Trigonal Zn2MnI6 from first principles

Zn2MnI6 was built from Ca2MnI6 (P-31m) by replacing Ca by Zn.

Our DFT code relaxed the cell in r2SCAN+rVV10, with our DFT code's soft PAW datasets, plane waves to 500 eV, Gaussian smearing of 0.02 eV. That geometry also served for the hybrid HSE06 (VASP) and HLE17 (VASP). A copy was also relaxed with rVV10 (our DFT code).

Computing times, on virtual CPUs of a shared AMD EPYC server
Method | k-points | One run
r2SCAN+rVV10 (our DFT code) | 4×4×4 | 60 s on 2 CPUs
rVV10 (our DFT code) | 4×4×4 | 66 s on 1 CPU
r2SCAN (VASP) | 4×4×4 | not given
HLE17 (VASP) | 4×4×4 | not given
HSE06 (VASP) | 2×2×2 | not given
HISS (our DFT code) | 2×2×2 | 93 s on 1 CPU
HSE06+BSE (VASP) | 4×4×4 | not given
PBEsol+DMFT (w2dynamics) | 6×6×6 | not given
One run is the wall time to compute the 9-atom cell from scratch, at fixed geometry with those k-points, plus any analysis of its bands, orbitals and charges, which differs between methods. The time of a method with +BSE in its name includes its semilocal bands and screening, but not the run whose gap it borrows. DMFT's k-points and times are for primitive cells, which can have fewer atoms, and one run covers its bands and all the iterations of its loop.

Spin-orbit coupling is left out of the properties listed below, though the crystal holds I. The formation energy's elemental references include the I2 molecule and antiferromagnetic fcc Mn. HLE17 is the meta-GGA TPSS with its exchange raised by a quarter and its correlation halved, for band gaps. Bulk Zn2MnI6 was computed with parallel spins. At its relaxed geometry under rVV10, the lower of two antiparallel starts ends within 15 meV per magnetic atom, so the true order is left open.

Trigonal, P-31m (No. 162), with a = 7.038 Å, c = 6.797 Å
Zn 2c (1/3, 2/3, 0)
Mn 1a (0, 0, 0)
I 6k (0, 0.3380, 0.240)

Mn has 6 I at 2.88 Å; Zn has 6 I at 2.84 Å.

Property | Method and value
Band gap (eV) | r2SCAN+rVV10 gives 1.86, HSE06 gives 2.77, rVV10 gives 0.91, HLE17 gives 2.24
Formation energy (eV/atom) | r2SCAN+rVV10 gives −0.929, rVV10 gives −0.783
Spin moment per atom (μB) | r2SCAN+rVV10 gives 0.56, HSE06 gives 0.56, rVV10 gives 0.56, HLE17 gives 0.55
Volume per atom (Å³) | r2SCAN+rVV10 gives 32.40, rVV10 gives 32.98
Bulk modulus (GPa) | rVV10 gives 22
Harmonic-mean electron mass (m_e) | r2SCAN+rVV10 gives 0.620, rVV10 gives 0.623, HLE17 gives 1.198

In r2SCAN+rVV10 the valence edge is mainly I p and Mn d; the conduction edge is mainly Zn s and Mn d. Dynamical mean-field theory (PBEsol+DMFT in w2dynamics; U = 6.8 eV and J = 0.76 eV on Mn d; a static U of 3 eV on I p) describes the paramagnet at 600 K. Such results depend on U and J, and a gap is typically 0.6 eV off. The paramagnet is an insulator, whose states are 22% Mn d just below the gap and 1% just above. It has a gap of about 2.4 eV and unscreened d moments of up to 4.9 μB. Excitons were added by the Bethe-Salpeter equation (HSE06+BSE, in VASP), on r2SCAN bands moved rigidly to the gap of HSE06. In tests, such excitons' binding energies lay 10 to 90% above those of published calculations. The ions are held still. In a polar crystal their screening weakens the real binding, at times severalfold if it is well under 1 eV. In a magnet the binding energy is rough, and excitons that flip a spin are left out. The equation's k-mesh and limited bands can put its refractive index 5% off, or 10% near the absorption edge. HSE06's gap is often 1 to 3 eV too narrow in a wide-gap crystal, and about 1 eV in a thin film, which puts the excitons too low by as much, and an index up to 15% too high. In HSE06+BSE, the lowest direct exciton's binding energy is 0.59 eV and the mean refractive index at 589 nm is 2.47. The binding energy counts from the smallest direct gap, and that exciton is dark or weak.

At 0 K, r2SCAN+rVV10 finds no imaginary vibration at the zone centre.